Computed properties of ZrNbRuC (P63mc)

ZrNbRuC was derived from ZrNbAlC (P63mc) by replacing Al by Ru.

How was it computed?
Our DFT code relaxed the cell in r2SCAN, with our DFT code's soft PAW datasets, plane waves to 500 eV, Gaussian smearing of 0.1 eV. A copy was also relaxed with the hybrid HSE06 (our DFT code).

Computing times, on virtual CPUs of a shared AMD EPYC server
Method | k-points | One run
r2SCAN (our DFT code) | 12×12×3 | 50 s on 1 CPU
r2SCAN+SOC (our DFT code) | 12×12×3 | 83 s on 1 CPU
r2SCAN-L (VASP) | 12×12×3 | not given
HSE06 (our DFT code) | 10×10×3 | 45 s on 4 CPUs
HSEsol+SOC (our DFT code) | 10×10×3 | 2.1 min on 16 CPUs
One run is the wall time to compute the 8-atom cell from scratch, at fixed geometry with those k-points, plus any analysis of its bands, orbitals and charges, which differs between methods.

The formation energy's elemental references include diamond-cubic C. The resistivity is only the part that phonons cause in a perfect, ordered crystal, by the Boltzmann equation with harmonic phonons and no thermal expansion. In tests, half of 74 compounds measured 1.1 to 2 times r2SCAN's value, or 1.2 to 2.1 times PBEsol's, in part from their defects. A quarter measured more, carbides often several times as much, and a few about a third less than was computed. With a mean free path under about 3 nm a real metal's resistivity begins to saturate. That is left out, and may be why PBEsol puts titanium's and vanadium's about 25% high. Vanadium's is 60% high in r2SCAN, which makes its coupling too strong. The mean over directions is the inverse of the mean conductivity, and is near a polycrystal's value. HSE06 tends to make a metal's bands too wide and its moments too large, so a GGA is often nearer to measurement.

What does the calculation predict?
Formation energy (eV/atom): r2SCAN gives −0.500, HSE06 gives −0.525
Volume per atom (Å³): r2SCAN gives 14.62, HSE06 gives 14.39
Resistivity from phonons at 300 K (mean over directions), in μΩ cm: r2SCAN gives 67.4

It has no band gap in r2SCAN, and the states at the Fermi level are mainly Ru d and Nb d. It has none in HSE06 or HSEsol+SOC either.

What is known of its stability?
At 0 K, r2SCAN finds no imaginary vibration in a supercell of 400 atoms, though the machine-learned potential MACE-MPA-0 finds it unstable, with imaginary vibration in a supercell of 32 atoms (down to 50i cm⁻¹).

Where are the atoms?
data_ZrNbRuC
_symmetry_space_group_name_H-M 'P63mc'
_symmetry_Int_Tables_number 186
_cell_length_a 3.148
_cell_length_b 3.148
_cell_length_c 13.63
_cell_angle_alpha 90
_cell_angle_beta 90
_cell_angle_gamma 120
loop_
_atom_site_label
_atom_site_fract_x
_atom_site_fract_y
_atom_site_fract_z
C1 0 0 0.4056
Ru1 0.6667 0.3333 0.1665
Zr1 0.3333 0.6667 0.0085
Nb1 0.3333 0.6667 0.3143